Relaxed structures from a DFT study of 2H-WSe2 (P63/mmc) with As on 1% of the Se sites (3.2×10²⁰ cm⁻³); bulk layered crystal, periodic array of neutral dopants, at the undoped r2SCAN+rVV10 lattice

They can include metastable forms, forms that only their symmetry keeps from distorting, and reference structures, such as a clean host or a free molecule. Many lattices were held, and may come from another functional.

A doped cell (1 As, 99 Se and 50 W atoms), relaxed in r2SCAN+rVV10 on the undoped crystal's lattice:
150
Lattice="0 0 13.1509 16.5001 0 0 8.2501 14.2895 0" pbc="T T T"
Se 1.649 0.952 1.622
Se 4.95 0.952 1.621
Se 8.251 0.952 1.621
Se 11.551 0.952 1.622
Se 14.85 0.951 1.623
Se 3.299 3.81 1.621
Se 6.6 3.811 1.621
Se 9.901 3.81 1.621
Se 13.201 3.809 1.621
Se 16.5 3.809 1.621
Se 4.95 6.669 1.621
Se 8.25 6.669 1.621
Se 11.55 6.668 1.621
Se 14.85 6.668 1.62
Se 18.15 6.668 1.621
Se 6.6 9.528 1.622
Se 9.899 9.527 1.621
Se 13.2 9.527 1.62
Se 16.501 9.527 1.62
Se 19.801 9.527 1.621
Se 8.249 12.385 1.623
Se 11.549 12.385 1.621
Se 14.85 12.384 1.621
Se 18.152 12.385 1.621
Se 21.451 12.385 1.623
W 3.3 1.905 3.29
W 6.6 1.905 3.289
W 9.901 1.905 3.29
W 13.201 1.905 3.292
W 16.499 1.905 3.292
W 4.95 4.763 3.289
W 8.25 4.763 3.289
W 11.551 4.763 3.289
W 14.85 4.763 3.29
W 18.15 4.763 3.289
W 6.6 7.622 3.29
W 9.9 7.622 3.289
W 13.2 7.621 3.289
W 16.5 7.621 3.289
W 19.8 7.622 3.289
W 8.25 10.481 3.292
W 11.55 10.479 3.29
W 14.85 10.479 3.289
W 18.15 10.479 3.29
W 21.45 10.481 3.292
W 9.899 13.336 3.292
W 13.2 13.336 3.289
W 16.5 13.336 3.289
W 19.801 13.336 3.292
W 23.1 13.337 3.294
Se 1.65 0.953 4.959
Se 4.95 0.952 4.957
Se 8.25 0.952 4.957
Se 11.55 0.953 4.959
Se 14.85 0.951 4.963
Se 3.3 3.811 4.957
Se 6.6 3.811 4.957
Se 9.9 3.811 4.957
Se 13.2 3.811 4.958
Se 16.5 3.811 4.958
Se 4.95 6.669 4.957
Se 8.25 6.669 4.957
Se 11.551 6.669 4.957
Se 14.85 6.669 4.957
Se 18.15 6.669 4.957
Se 6.6 9.526 4.959
Se 9.9 9.527 4.958
Se 13.2 9.526 4.957
Se 16.5 9.526 4.957
Se 19.8 9.527 4.958
Se 8.248 12.385 4.963
Se 11.55 12.384 4.958
Se 14.85 12.384 4.957
Se 18.15 12.384 4.958
Se 21.452 12.385 4.963
Se 3.303 1.907 8.191
Se 6.6 1.906 8.192
Se 9.897 1.907 8.191
Se 13.205 1.897 8.195
Se 16.495 1.897 8.195
Se 4.951 4.763 8.192
Se 8.249 4.763 8.192
Se 11.549 4.762 8.193
Se 14.85 4.76 8.195
Se 18.151 4.762 8.193
Se 6.6 7.617 8.191
Se 9.898 7.621 8.193
Se 13.2 7.621 8.194
Se 16.501 7.621 8.194
Se 19.802 7.621 8.193
Se 8.245 10.487 8.195
Se 11.547 10.481 8.195
Se 14.85 10.479 8.194
Se 18.153 10.481 8.195
Se 21.455 10.487 8.195
Se 9.89 13.337 8.195
Se 13.199 13.338 8.193
Se 16.501 13.338 8.193
Se 19.81 13.337 8.195
As 23.1 13.337 8.159
W 14.85 0.938 9.859
W 1.657 0.957 9.858
W 4.951 0.955 9.86
W 8.249 0.955 9.86
W 11.543 0.957 9.858
W 3.302 3.81 9.86
W 6.6 3.811 9.86
W 9.898 3.81 9.86
W 13.198 3.81 9.861
W 16.503 3.81 9.861
W 4.951 6.666 9.86
W 8.249 6.666 9.86
W 11.548 6.667 9.86
W 14.85 6.667 9.861
W 18.152 6.667 9.86
W 6.6 9.518 9.858
W 9.898 9.525 9.861
W 13.199 9.527 9.861
W 16.502 9.527 9.861
W 19.802 9.525 9.861
W 8.237 12.392 9.859
W 11.551 12.387 9.861
W 14.85 12.386 9.86
W 18.149 12.387 9.861
W 21.463 12.392 9.859
Se 3.302 1.906 11.528
Se 6.6 1.906 11.529
Se 9.898 1.906 11.528
Se 13.194 1.903 11.525
Se 16.506 1.903 11.525
Se 4.951 4.763 11.529
Se 8.249 4.763 11.529
Se 11.548 4.762 11.528
Se 14.85 4.761 11.527
Se 18.152 4.762 11.528
Se 6.6 7.619 11.528
Se 9.898 7.62 11.528
Se 13.199 7.621 11.528
Se 16.501 7.621 11.528
Se 19.802 7.62 11.528
Se 8.245 10.475 11.525
Se 11.548 10.48 11.527
Se 14.85 10.48 11.528
Se 18.152 10.48 11.527
Se 21.455 10.475 11.525
Se 9.901 13.343 11.525
Se 13.2 13.339 11.528
Se 16.5 13.339 11.528
Se 19.799 13.343 11.525
Se 23.1 13.337 11.536
